Relaxed structures: Sc5Al3N8

One point defect at a time was put into Sc5Al3N8: Al vacancy (site 1 of 2); Sc-on-Al antisite (site 1 of 2); Sc vacancy (site 3 of 4). The perfect cell has 32 atoms. Its lattice was held, and the atoms relaxed.

A neutral Al vacancy (site 1 of 2) in Sc5Al3N8 (Cmm2), 32-atom cell, spin-polarized, relaxed in PBEsol (VASP):
{"group": "Imm2", "cell": {"a": 6.111, "b": 8.732, "c": 12.214}, "sites": [["Al", "2b", 0, 0.5, 0.872], ["Al", "8e", 0.247, 0.2607, 0.2518], ["N", "4c", 0.2365, 0, 0.0085], ["N", "4c", 0.2381, 0, 0.7458], ["N", "4c", 0.2386, 0.5, 0.757], ["N", "4c", 0.2399, 0.5, 0.9951], ["N", "4d", 0, 0.2438, 0.3653], ["N", "4d", 0, 0.2497, 0.6298], ["N", "4d", 0, 0.252, 0.1348], ["N", "4d", 0, 0.2543, 0.8654], ["Sc", "2a", 0, 0, 0.1338], ["Sc", "2a", 0, 0, 0.3725], ["Sc", "2a", 0, 0, 0.6212], ["Sc", "2a", 0, 0, 0.8729], ["Sc", "2b", 0, 0.5, 0.1322], ["Sc", "2b", 0, 0.5, 0.6274], ["Sc", "8e", 0.2481, 0.2559, 0.4963]]}

A neutral Sc-on-Al antisite (site 1 of 2) in Sc5Al3N8 (Cmm2), 32-atom cell, relaxed in PBEsol (VASP):
32
Lattice="-6.1114 0 0 3.0557 -4.3661 6.1071 3.0557 4.3661 6.1071" pbc="T T T"
Sc -3.056 0 1.557
Sc 0 0 1.561
N -1.519 0 3.056
N 1.519 0 3.056
N -3.056 -2.19 4.478
N 0 -2.181 4.499
N -3.056 2.19 4.478
N 0 2.181 4.499
Sc -3.056 0 4.556
Sc 0 0 4.569
Sc -1.537 -2.173 6.119
Sc 1.537 -2.173 6.119
N -1.572 0 6.147
N 1.572 0 6.147
Sc -1.537 2.173 6.119
Sc 1.537 2.173 6.119
N 0 -2.181 7.723
N 3.056 -2.112 7.746
Sc 0 0 7.658
Al 3.056 0 7.671
N 3.056 2.112 7.746
N 0 2.181 7.723
N 1.578 0 9.102
N 4.533 0 9.102
Al 1.54 -2.165 9.156
Al 4.572 -2.165 9.156
Al 1.54 2.165 9.156
Al 4.572 2.165 9.156
Sc 0 0 10.628
Sc 3.056 0 10.635
N 1.517 0 12.209
N 4.594 0 12.209

A neutral Sc vacancy (site 3 of 4) in Sc5Al3N8 (Cmm2), 32-atom cell, spin-polarized, relaxed in PBEsol (VASP):
{"group": "Imm2", "cell": {"a": 6.111, "b": 8.732, "c": 12.214}, "sites": [["Al", "2b", 0, 0.5, 0.3728], ["Al", "2b", 0, 0.5, 0.8709], ["Al", "8e", 0.2435, 0.2404, 0.753], ["N", "4c", 0.2335, 0.5, 0.5023], ["N", "4c", 0.2358, 0.5, 0.2546], ["N", "4c", 0.2472, 0.5, 0.754], ["N", "4c", 0.2481, 0.5, 0.9986], ["N", "4d", 0, 0.2474, 0.6348], ["N", "4d", 0, 0.2501, 0.1297], ["N", "4d", 0, 0.2583, 0.3656], ["N", "4d", 0, 0.2721, 0.8652], ["Sc", "2a", 0, 0, 0.1252], ["Sc", "2a", 0, 0, 0.3729], ["Sc", "2a", 0, 0, 0.635], ["Sc", "2b", 0, 0.5, 0.1249], ["Sc", "2b", 0, 0.5, 0.6313], ["Sc", "8e", 0.2448, 0.2436, 0.9932]]}
